Relaxed structures: Hf3Si2

In Hf3Si2, one Si atom in 12 was replaced by Ga, Ge or Sb. All runs used one cell of 30 atoms, in which the atoms and the lattice relaxed.

Hf3Si2 (P4/mbm), relaxed in HSE12:
{"group": "P4/mbm", "cell": {"a": 6.998, "c": 3.683}, "sites": [["Hf", "2a", 0, 0, 0], ["Hf", "4h", 0.1726, 0.6726, 0.5], ["Si", "4g", 0.1242, 0.3758, 0]]}

Ga substituting for Si in Hf3Si2 (P4/mbm), 1 in 12, relaxed in r2SCAN:
{"group": "Amm2", "cell": {"a": 10.94, "b": 9.945, "c": 9.931}, "sites": [["Ga", "2a", 0, 0, 0.8746], ["Hf", "2b", 0.5, 0, 0.3256], ["Hf", "2b", 0.5, 0, 0.6748], ["Hf", "4c", 0.1667, 0, 0.3264], ["Hf", "4c", 0.1681, 0, 0.6712], ["Hf", "4d", 0, 0.2481, 0.2495], ["Hf", "4e", 0.5, 0.1727, 0.9999], ["Hf", "8f", 0.1677, 0.1757, 0.0016], ["Hf", "8f", 0.3337, 0.25, 0.2499], ["Si", "2a", 0, 0, 0.1242], ["Si", "4c", 0.3317, 0, 0.8764], ["Si", "4c", 0.333, 0, 0.1236], ["Si", "4d", 0, 0.1239, 0.5005], ["Si", "8f", 0.3346, 0.1236, 0.4999]]}

Ga substituting for Si in Hf3Si2 (P4/mbm), 1 in 12, relaxed in PBEsol:
{"group": "Amm2", "cell": {"a": 10.815, "b": 9.9, "c": 9.885}, "sites": [["Ga", "2a", 0, 0, 0.8746], ["Hf", "2b", 0.5, 0, 0.325], ["Hf", "2b", 0.5, 0, 0.6754], ["Hf", "4c", 0.1667, 0, 0.3261], ["Hf", "4c", 0.1682, 0, 0.6715], ["Hf", "4d", 0, 0.2481, 0.2495], ["Hf", "4e", 0.5, 0.1731, 0.9999], ["Hf", "8f", 0.1677, 0.1763, 0.0016], ["Hf", "8f", 0.3336, 0.25, 0.2499], ["Si", "2a", 0, 0, 0.1242], ["Si", "4c", 0.3316, 0, 0.8765], ["Si", "4c", 0.3329, 0, 0.1237], ["Si", "4d", 0, 0.1239, 0.5004], ["Si", "8f", 0.3347, 0.1237, 0.4999]]}

Ga substituting for Si in Hf3Si2 (P4/mbm), 1 in 12, relaxed in HSE06:
{"group": "Amm2", "cell": {"a": 10.996, "b": 9.956, "c": 9.942}, "sites": [["Ga", "2a", 0, 0, 0.8742], ["Hf", "2b", 0.5, 0, 0.3261], ["Hf", "2b", 0.5, 0, 0.6744], ["Hf", "4c", 0.1667, 0, 0.3268], ["Hf", "4c", 0.1681, 0, 0.6707], ["Hf", "4d", 0, 0.248, 0.2494], ["Hf", "4e", 0.5, 0.1722, 0.9999], ["Hf", "8f", 0.1678, 0.1753, 0.0016], ["Hf", "8f", 0.3337, 0.25, 0.2499], ["Si", "2a", 0, 0, 0.1248], ["Si", "4c", 0.3317, 0, 0.8758], ["Si", "4c", 0.3331, 0, 0.1242], ["Si", "4d", 0, 0.1245, 0.5006], ["Si", "8f", 0.3346, 0.1242, 0.4999]]}

Ge substituting for Si in Hf3Si2 (P4/mbm), 1 in 12, relaxed in r2SCAN:
{"group": "Amm2", "cell": {"a": 10.994, "b": 9.911, "c": 9.915}, "sites": [["Ge", "2a", 0, 0, 0.874], ["Hf", "2b", 0.5, 0, 0.3264], ["Hf", "2b", 0.5, 0, 0.6736], ["Hf", "4c", 0.1671, 0, 0.3271], ["Hf", "4c", 0.1684, 0, 0.6712], ["Hf", "4d", 0, 0.2484, 0.2493], ["Hf", "4e", 0.5, 0.1727, 0], ["Hf", "8f", 0.1675, 0.1741, 0.0012], ["Hf", "8f", 0.3337, 0.2499, 0.75], ["Si", "2a", 0, 0, 0.1264], ["Si", "4c", 0.3331, 0, 0.8763], ["Si", "4c", 0.3333, 0, 0.1237], ["Si", "4d", 0, 0.1239, 0.5002], ["Si", "8f", 0.3341, 0.1238, 0.4998]]}

Ge substituting for Si in Hf3Si2 (P4/mbm), 1 in 12, relaxed in PBEsol:
{"group": "Amm2", "cell": {"a": 10.833, "b": 9.878, "c": 9.883}, "sites": [["Ge", "2a", 0, 0, 0.8739], ["Hf", "2b", 0.5, 0, 0.3257], ["Hf", "2b", 0.5, 0, 0.6743], ["Hf", "4c", 0.1671, 0, 0.3266], ["Hf", "4c", 0.1684, 0, 0.6719], ["Hf", "4d", 0, 0.2485, 0.2493], ["Hf", "4e", 0.5, 0.1733, 0.0001], ["Hf", "8f", 0.1674, 0.1747, 0.0011], ["Hf", "8f", 0.3336, 0.2499, 0.75], ["Si", "2a", 0, 0, 0.1264], ["Si", "4c", 0.3331, 0, 0.8762], ["Si", "4c", 0.3333, 0, 0.1239], ["Si", "4d", 0, 0.1241, 0.5001], ["Si", "8f", 0.3342, 0.1239, 0.4997]]}

Ge substituting for Si in Hf3Si2 (P4/mbm), 1 in 12, relaxed in HSE06:
{"group": "Amm2", "cell": {"a": 11.058, "b": 9.918, "c": 9.922}, "sites": [["Ge", "2a", 0, 0, 0.8737], ["Hf", "2b", 0.5, 0, 0.3269], ["Hf", "2b", 0.5, 0, 0.6731], ["Hf", "4c", 0.1672, 0, 0.3276], ["Hf", "4c", 0.1683, 0, 0.6707], ["Hf", "4d", 0, 0.2485, 0.2493], ["Hf", "4e", 0.5, 0.1722, 0], ["Hf", "8f", 0.1674, 0.1735, 0.0012], ["Hf", "8f", 0.3337, 0.2499, 0.75], ["Si", "2a", 0, 0, 0.127], ["Si", "4c", 0.3331, 0, 0.8758], ["Si", "4c", 0.3334, 0, 0.1242], ["Si", "4d", 0, 0.1245, 0.5002], ["Si", "8f", 0.3341, 0.1244, 0.4998]]}

Sb substituting for Si in Hf3Si2 (P4/mbm), 1 in 12, relaxed in r2SCAN:
{"group": "Amm2", "cell": {"a": 11.049, "b": 9.946, "c": 9.977}, "sites": [["Hf", "2b", 0.5, 0, 0.3255], ["Hf", "2b", 0.5, 0, 0.6742], ["Hf", "4c", 0.1694, 0, 0.3288], ["Hf", "4c", 0.1737, 0, 0.664], ["Hf", "4d", 0, 0.2444, 0.2471], ["Hf", "4e", 0.5, 0.171, 0], ["Hf", "8f", 0.1712, 0.1767, 0.0047], ["Hf", "8f", 0.3358, 0.2496, 0.75], ["Sb", "2a", 0, 0, 0.8716], ["Si", "2a", 0, 0, 0.1348], ["Si", "4c", 0.3327, 0, 0.8762], ["Si", "4c", 0.3342, 0, 0.1243], ["Si", "4d", 0, 0.1245, 0.4997], ["Si", "8f", 0.3371, 0.1241, 0.4988]]}

Sb substituting for Si in Hf3Si2 (P4/mbm), 1 in 12, relaxed in PBEsol:
{"group": "Amm2", "cell": {"a": 10.896, "b": 9.909, "c": 9.941}, "sites": [["Hf", "2b", 0.5, 0, 0.3249], ["Hf", "2b", 0.5, 0, 0.675], ["Hf", "4c", 0.1694, 0, 0.3285], ["Hf", "4c", 0.1737, 0, 0.6645], ["Hf", "4d", 0, 0.2445, 0.2472], ["Hf", "4e", 0.5, 0.1714, 0.9999], ["Hf", "8f", 0.1709, 0.1771, 0.0048], ["Hf", "8f", 0.3354, 0.2496, 0.7499], ["Sb", "2a", 0, 0, 0.8715], ["Si", "2a", 0, 0, 0.1345], ["Si", "4c", 0.3325, 0, 0.8762], ["Si", "4c", 0.3341, 0, 0.1243], ["Si", "4d", 0, 0.1245, 0.4997], ["Si", "8f", 0.3373, 0.1242, 0.4987]]}

Sb substituting for Si in Hf3Si2 (P4/mbm), 1 in 12, relaxed in HSE06:
{"group": "Amm2", "cell": {"a": 11.083, "b": 9.957, "c": 9.988}, "sites": [["Hf", "2b", 0.5, 0, 0.3261], ["Hf", "2b", 0.5, 0, 0.6737], ["Hf", "4c", 0.1694, 0, 0.3291], ["Hf", "4c", 0.1735, 0, 0.6639], ["Hf", "4d", 0, 0.2447, 0.2471], ["Hf", "4e", 0.5, 0.1706, 0.9999], ["Hf", "8f", 0.171, 0.1762, 0.0046], ["Hf", "8f", 0.3363, 0.2496, 0.7499], ["Sb", "2a", 0, 0, 0.8716], ["Si", "2a", 0, 0, 0.1352], ["Si", "4c", 0.3326, 0, 0.8757], ["Si", "4c", 0.3342, 0, 0.1248], ["Si", "4d", 0, 0.125, 0.4996], ["Si", "8f", 0.3368, 0.1247, 0.4988]]}

Sb substituting for Si in Hf3Si2 (P4/mbm), 1 in 12, relaxed in HSE12:
{"group": "Amm2", "cell": {"a": 11.078, "b": 9.95, "c": 9.981}, "sites": [["Hf", "2b", 0.5, 0, 0.3263], ["Hf", "2b", 0.5, 0, 0.6735], ["Hf", "4c", 0.1694, 0, 0.3292], ["Hf", "4c", 0.1734, 0, 0.664], ["Hf", "4d", 0, 0.2448, 0.2471], ["Hf", "4e", 0.5, 0.1705, 0.9999], ["Hf", "8f", 0.171, 0.176, 0.0045], ["Hf", "8f", 0.3365, 0.2496, 0.7499], ["Sb", "2a", 0, 0, 0.8716], ["Si", "2a", 0, 0, 0.1351], ["Si", "4c", 0.3327, 0, 0.8757], ["Si", "4c", 0.3342, 0, 0.1248], ["Si", "4d", 0, 0.1251, 0.4996], ["Si", "8f", 0.3368, 0.1247, 0.4989]]}
